Relaxed structures: GaAlSe3

In GaAlSe3, a fraction x of the Se atoms was replaced by Te. Every composition used one cell of 10 atoms with 6 of these sites, and the atoms and the lattice relaxed.

GaAlSe3 (Cmc21), relaxed in LDA (GPAW):
{"group": "Cmc2_1", "cell": {"a": 3.755, "b": 19.106, "c": 6.13}, "sites": [["Al", "4a", 0, 0.3316, 0.5635], ["Ga", "4a", 0, 0.1192, 0.4999], ["Se", "4a", 0, 0.1054, 0.8817], ["Se", "4a", 0, 0.2284, 0.2941], ["Se", "4a", 0, 0.4365, 0.8272]]}

GaAlSe3 (Cmc21), relaxed in vdW-DF2 (VASP):
{"group": "Cmc2_1", "cell": {"a": 3.947, "b": 20.279, "c": 6.442}, "sites": [["Al", "4a", 0, 0.3304, 0.5578], ["Ga", "4a", 0, 0.1198, 0.5018], ["Se", "4a", 0, 0.1084, 0.881], ["Se", "4a", 0, 0.2269, 0.2969], ["Se", "4a", 0, 0.4327, 0.8289]]}

GaAlSe3 (Cmc21), relaxed in HSE06+D3(BJ) (our DFT code):
{"group": "Cmc2_1", "cell": {"a": 3.748, "b": 18.979, "c": 6.123}, "sites": [["Al", "4a", 0, 0.3318, 0.9365], ["Ga", "4a", 0, 0.1189, 0], ["Se", "4a", 0, 0.1057, 0.62], ["Se", "4a", 0, 0.2284, 0.2059], ["Se", "4a", 0, 0.4367, 0.6712]]}

Ga2Al2TeSe5 (Cm), relaxed in rVV10 (our DFT code):
{"group": "Cm", "cell": {"a": 19.78, "b": 3.926, "c": 6.441, "beta": 93.39}, "sites": [["Al", "2a", 0.1678, 0.5, 0.5477], ["Al", "2a", 0.3276, 0, 0.0818], ["Ga", "2a", 0.121, 0, 0.9821], ["Ga", "2a", 0.379, 0.5, 0.5111], ["Se", "2a", 0.0677, 0.5, 0.8016], ["Se", "2a", 0.1065, 0, 0.3552], ["Se", "2a", 0.2274, 0, 0.7912], ["Se", "2a", 0.2691, 0.5, 0.2979], ["Se", "2a", 0.4325, 0, 0.3558], ["Te", "2a", 0.4014, 0.5, 0.9085]]}

Ga2Al2TeSe5 (Cm), relaxed in LDA (GPAW):
{"group": "Cm", "cell": {"a": 19.292, "b": 3.813, "c": 6.266, "beta": 93.97}, "sites": [["Al", "2a", 0.1681, 0.5, 0.5485], ["Al", "2a", 0.3273, 0, 0.0867], ["Ga", "2a", 0.1214, 0, 0.9779], ["Ga", "2a", 0.3785, 0.5, 0.5142], ["Se", "2a", 0.0671, 0.5, 0.7953], ["Se", "2a", 0.1065, 0, 0.352], ["Se", "2a", 0.2281, 0, 0.7894], ["Se", "2a", 0.2683, 0.5, 0.2969], ["Se", "2a", 0.4329, 0, 0.359], ["Te", "2a", 0.4018, 0.5, 0.913]]}

Ga2Al2TeSe5 (Cm), relaxed in HSE06+D3(BJ) (our DFT code):
{"group": "Cm", "cell": {"a": 19.143, "b": 3.805, "c": 6.259, "beta": 93.5}, "sites": [["Al", "2a", 0.1677, 0.5, 0.5507], ["Al", "2a", 0.3277, 0, 0.0843], ["Ga", "2a", 0.1212, 0, 0.982], ["Ga", "2a", 0.3786, 0.5, 0.5096], ["Se", "2a", 0.0671, 0.5, 0.8023], ["Se", "2a", 0.1063, 0, 0.3545], ["Se", "2a", 0.2281, 0, 0.7895], ["Se", "2a", 0.2682, 0.5, 0.2959], ["Se", "2a", 0.4335, 0, 0.3564], ["Te", "2a", 0.4018, 0.5, 0.9076]]}

GaAlTe2Se (Cmc21), relaxed in r2SCAN+D3(BJ) (our DFT code):
{"group": "Cmc2_1", "cell": {"a": 3.988, "b": 20.87, "c": 6.459}, "sites": [["Al", "4a", 0, 0.3356, 0.9473], ["Ga", "4a", 0, 0.1194, 0.9905], ["Se", "4a", 0, 0.1109, 0.6237], ["Te", "4a", 0, 0.2266, 0.2055], ["Te", "4a", 0, 0.4397, 0.6666]]}

GaAlTe2Se (Cmc21), relaxed in rVV10 (our DFT code):
{"group": "Cmc2_1", "cell": {"a": 4.077, "b": 20.887, "c": 6.573}, "sites": [["Al", "4a", 0, 0.337, 0.9481], ["Ga", "4a", 0, 0.1172, 0.9897], ["Se", "4a", 0, 0.1076, 0.6208], ["Te", "4a", 0, 0.2265, 0.2065], ["Te", "4a", 0, 0.4428, 0.6685]]}

GaAlTe2Se (Cmc21), relaxed in LDA (GPAW):
{"group": "Cmc2_1", "cell": {"a": 3.954, "b": 20.258, "c": 6.383}, "sites": [["Al", "4a", 0, 0.3372, 0.9463], ["Ga", "4a", 0, 0.1174, 0.9914], ["Se", "4a", 0, 0.1069, 0.6201], ["Te", "4a", 0, 0.2271, 0.2073], ["Te", "4a", 0, 0.4438, 0.6685]]}

GaAlTe2Se (Cmc21), relaxed in vdW-DF2 (VASP):
{"group": "Cmc2_1", "cell": {"a": 4.175, "b": 21.785, "c": 6.743}, "sites": [["Al", "4a", 0, 0.3355, 0.5497], ["Ga", "4a", 0, 0.1188, 0.5106], ["Se", "4a", 0, 0.1109, 0.8784], ["Te", "4a", 0, 0.2259, 0.2955], ["Te", "4a", 0, 0.4389, 0.8323]]}

GaAlTe2Se (Cmc21), relaxed in HSE06+D3(BJ) (our DFT code):
{"group": "Cmc2_1", "cell": {"a": 3.944, "b": 20.138, "c": 6.381}, "sites": [["Al", "4a", 0, 0.3373, 0.946], ["Ga", "4a", 0, 0.1174, 0.9902], ["Se", "4a", 0, 0.1075, 0.6215], ["Te", "4a", 0, 0.2274, 0.2078], ["Te", "4a", 0, 0.444, 0.6682]]}

Ga2Al2Te5Se (Cm), relaxed in rVV10 (our DFT code):
{"group": "Cm", "cell": {"a": 21.055, "b": 4.137, "c": 6.709, "beta": 90.98}, "sites": [["Al", "2a", 0.1628, 0.5, 0.5506], ["Al", "2a", 0.3325, 0, 0.0639], ["Ga", "2a", 0.1185, 0, 0.0074], ["Ga", "2a", 0.3817, 0.5, 0.5013], ["Se", "2a", 0.1089, 0, 0.3721], ["Te", "2a", 0.06, 0.5, 0.8263], ["Te", "2a", 0.2258, 0, 0.7929], ["Te", "2a", 0.2708, 0.5, 0.2948], ["Te", "2a", 0.3977, 0.5, 0.8872], ["Te", "2a", 0.4413, 0, 0.3363]]}

Ga2Al2Te5Se (Cm), relaxed in LDA (GPAW):
{"group": "Cm", "cell": {"a": 20.434, "b": 4.01, "c": 6.508, "beta": 91.23}, "sites": [["Al", "2a", 0.1627, 0.5, 0.5518], ["Al", "2a", 0.3326, 0, 0.0672], ["Ga", "2a", 0.1186, 0, 0.0044], ["Ga", "2a", 0.3816, 0.5, 0.5014], ["Se", "2a", 0.1086, 0, 0.3713], ["Te", "2a", 0.059, 0.5, 0.8244], ["Te", "2a", 0.2262, 0, 0.7921], ["Te", "2a", 0.2702, 0.5, 0.2945], ["Te", "2a", 0.3985, 0.5, 0.8887], ["Te", "2a", 0.442, 0, 0.337]]}

Ga2Al2Te5Se (Cm), relaxed in HSE06+D3(BJ) (our DFT code):
{"group": "Cm", "cell": {"a": 20.306, "b": 3.999, "c": 6.505, "beta": 90.97}, "sites": [["Al", "2a", 0.1625, 0.5, 0.5535], ["Al", "2a", 0.3328, 0, 0.0663], ["Ga", "2a", 0.1188, 0, 0.0077], ["Ga", "2a", 0.3813, 0.5, 0.4994], ["Se", "2a", 0.1087, 0, 0.3723], ["Te", "2a", 0.059, 0.5, 0.8276], ["Te", "2a", 0.2266, 0, 0.7916], ["Te", "2a", 0.2697, 0.5, 0.2931], ["Te", "2a", 0.3981, 0.5, 0.8855], ["Te", "2a", 0.4426, 0, 0.3359]]}

GaAlTe3 (Cmc21), relaxed in LDA (GPAW):
{"group": "Cmc2_1", "cell": {"a": 4.065, "b": 20.561, "c": 6.628}, "sites": [["Al", "4a", 0, 0.333, 0.9341], ["Ga", "4a", 0, 0.1192, 0.003], ["Te", "4a", 0, 0.1028, 0.62], ["Te", "4a", 0, 0.2289, 0.2053], ["Te", "4a", 0, 0.4395, 0.6713]]}

GaAlTe3 (Cmc21), relaxed in vdW-DF2 (VASP):
{"group": "Cmc2_1", "cell": {"a": 4.307, "b": 22.1, "c": 7.035}, "sites": [["Al", "4a", 0, 0.3321, 0.9406], ["Ga", "4a", 0, 0.1212, 0.0007], ["Te", "4a", 0, 0.106, 0.6209], ["Te", "4a", 0, 0.2279, 0.2027], ["Te", "4a", 0, 0.4344, 0.6687]]}
